Pb4SSe3 (C2/m)

The starting structure is that of Pb2STe (R-3m), with Te replaced by Se and half of the S replaced by Se in one ordered arrangement.

Structure relaxed by r2SCAN in the program VASP. Also run on that structure: the hybrid HSE06 (VASP). Relaxed separately: PBEsol (VASP) and the machine-learned potential MACE-MPA-0.

Computing times, on virtual CPUs of a shared Intel Xeon server
Method | k-points | One run
r2SCAN (VASP) | 9×9×5 | not given
r2SCAN (GPAW) | 9×9×5 | 13 min on 8 CPUs
PBEsol (VASP) | 9×9×5 | not given
TASK (GPAW) | 9×9×5 | 10 min on 8 CPUs
HSE06 (VASP) | 5×5×3 | not given
M06-SX (VASP) | 5×5×3 | not given
MACE-MPA-0 | n/a | under 1 s on 1 CPU
One run is the wall time to compute the 8-atom cell from scratch, at fixed geometry with those k-points, plus any analysis of its bands, orbitals and charges, which differs between methods.

Spin-orbit coupling is left out of the properties listed below, though the crystal holds Pb. The formation energy's elemental references include the S8 molecule.

Property | Method and value
Band gap (eV) | r2SCAN gives 0.68, HSE06 gives 0.84, PBEsol gives 0.18
Formation energy (eV/atom) | r2SCAN gives −0.677, PBEsol gives −0.540, MACE-MPA-0 gives −0.567
Volume per atom (Å³) | r2SCAN gives 28.76, PBEsol gives 27.72, MACE-MPA-0 gives 29.47
Bulk modulus (GPa) | MACE-MPA-0 gives 45

In r2SCAN the gap is direct; the valence edge is mainly Se p and Pb s; the conduction edge is mainly Pb p. TASK in the program GPAW disagrees on the band gap, giving 1.38 eV.

At 0 K, MACE-MPA-0 finds no imaginary vibration in a supercell of 64 atoms.

The crystal is monoclinic (C2/m). Its primitive cell in POSCAR format:
Pb4SSe3
1.0
7.1855 -2.1667 0.0011
7.1855 2.1667 0.0011
-1.3043 0 7.3886
S Se Pb
1 3 4
Direct
0.5 0.5 0.5
0 0 0
0.7467 0.7467 0.2496
0.2533 0.2533 0.7504
0.1209 0.1209 0.3798
0.3756 0.3756 0.1314
0.6244 0.6244 0.8686
0.8791 0.8791 0.6202